Trigonal Pt2Zn2Ga from first principles

Pt2Zn2Ga was modelled from Pt2Zn2Ge (P-3m1) by replacing Ge by Ga.

Method
The geometry is from r2SCAN (our DFT code, 500 eV cutoff) under symmetry constraints. Values from PBEsol (our DFT code) follow a separate relaxation.

Computing times, on virtual CPUs of a shared AMD EPYC server
Method | k-points | One run
r2SCAN (our DFT code) | 11×11×7 | 41 s on 1 CPU
PBEsol (our DFT code) | 11×11×7 | 28 s on 1 CPU
r2SCAN+SOC (our DFT code) | 11×11×7 | 81 s on 1 CPU
MS1 (VASP) | 11×11×7 | not given
HSE06 (our DFT code) | 9×9×6 | 48 s on 4 CPUs
One run is the wall time to compute the 5-atom cell from scratch, at fixed geometry with those k-points, plus any analysis of its bands, orbitals and charges, which differs between methods.

The plasma energy is the unscreened one, from the bands' slopes on the Fermi surface, which was sampled on a fine grid of its own, and not on the k-mesh. It is not the plasmon's energy, which is shifted by transitions between bands. Among metals that have been measured, Drude fits to optical data mostly come within 10% of such values for simple and noble metals. They are up to about 40% lower for transition metals and their compounds, and lower still for strongly correlated ones. The mean over directions is a root mean square. Spin-orbit coupling can matter with Pt: in tests on metals with 5d elements, it lowered the plasma energy by 5% typically and 17% at most. The resistivity is only the part that phonons cause in a perfect, ordered crystal, by the Boltzmann equation with harmonic phonons and no thermal expansion. In tests, half of 74 compounds measured 1.1 to 2 times r2SCAN's value, or 1.2 to 2.1 times PBEsol's, in part from their defects. A quarter measured more, carbides often several times as much, and a few about a third less than was computed. Spin-orbit coupling is left out, and can matter with Pt: in tests with Ta, W, Re, Ir and Pt, leaving it out put the resistivity 4 to 36% low. The mean over directions is the inverse of the mean conductivity, and is near a polycrystal's value.

Structure
The crystal is trigonal (P-3m1). Its primitive cell in POSCAR format:
Pt2Zn2Ga
1.0
4.2052 0 0
-2.1026 3.6418 0
0 0 5.2766
Zn Ga Pt
2 1 2
Direct
0.3333 0.6667 0.6316
0.6667 0.3333 0.3684
0 0 0
0.3333 0.6667 0.1533
0.6667 0.3333 0.8467

Stability
At 0 K, r2SCAN finds no imaginary vibration in a supercell of 160 atoms.

Properties
Property | Method and value
Formation energy (eV/atom) | r2SCAN gives −0.526, PBEsol gives −0.459
Volume per atom (Å³) | r2SCAN gives 16.16, PBEsol gives 15.98
Resistivity from phonons at 300 K (mean over directions), in μΩ cm | r2SCAN gives 13.5, PBEsol gives 13.3
Drude plasma energy (mean over directions), in eV | r2SCAN gives 6.87, PBEsol gives 6.75

It has no band gap in r2SCAN. It has none in HSE06 either. BLYP in the program VASP disagrees on the volume per atom, giving 17.93 Å³.